Computed properties of K4LiGaF8 (C2/m)

This crystal was modelled from K4LiAlF8 (C2/m; itself made from K2NiF4 by substitution) by replacing Al by Ga.

How was it computed?
We optimised the atoms and lattice with plane-wave PBE in Quantum ESPRESSO, keeping the symmetry. We then ran the hybrid HSE06@PBE (GPAW) and r2SCAN+D3(BJ) (GPAW) on the result. For comparison we relaxed it with the machine-learned potential PET-MAD-S 1.6.

Computing times, on virtual CPUs of a shared server
Method | k-points | One run
PBE (Quantum ESPRESSO) | 6×6×3 | not given
r2SCAN+D3(BJ) (GPAW) | 6×6×3 | 29 min on 8 CPUs
HSE06@PBE (GPAW) | 4×4×2 | 7.8 min on 4 CPUs
PET-MAD-S 1.6 | n/a | under 1 s on 1 CPU
One run is the wall time to compute the 14-atom cell from scratch, at fixed geometry with those k-points, plus any analysis of its bands, orbitals and charges, which differs between methods.

Where are the atoms?
Monoclinic, C2/m (No. 12), with a = 13.976 Å, b = 3.993 Å, c = 8.385 Å, β = 107.7°
Li 2c (0, 0, 1/2)
F 2b (0, 1/2, 0), 4i (0.0006, 0, 0.775), 4i (0.1434, 0, 0.072), 4i (0.1627, 0, 0.585), 2d (0, 1/2, 1/2)
Ga 2a (0, 0, 0)
K 4i (0.3528, 0, 0.211), 4i (0.6424, 0, 0.355)

Ga has 6 F at 1.89 to 2.00 Å.

What is known of its stability?
At 0 K, PET-MAD-S 1.6 finds no imaginary vibration at the zone centre.

What does the calculation predict?
Property | Method and value
Band gap (eV) | PBE gives 4.71, HSE06@PBE gives 6.89, r2SCAN+D3(BJ) gives 5.39
Formation energy (eV/atom) | PBE gives −2.779, PET-MAD-S 1.6 gives −3.058
Volume per atom (Å³) | PBE gives 15.92, PET-MAD-S 1.6 gives 14.89
Bulk modulus (GPa) | PET-MAD-S 1.6 gives 41
Harmonic-mean electron mass (m_e) | PBE gives 0.757

In PBE the valence edge is mainly F p; the conduction edge is mainly K s and Ga s.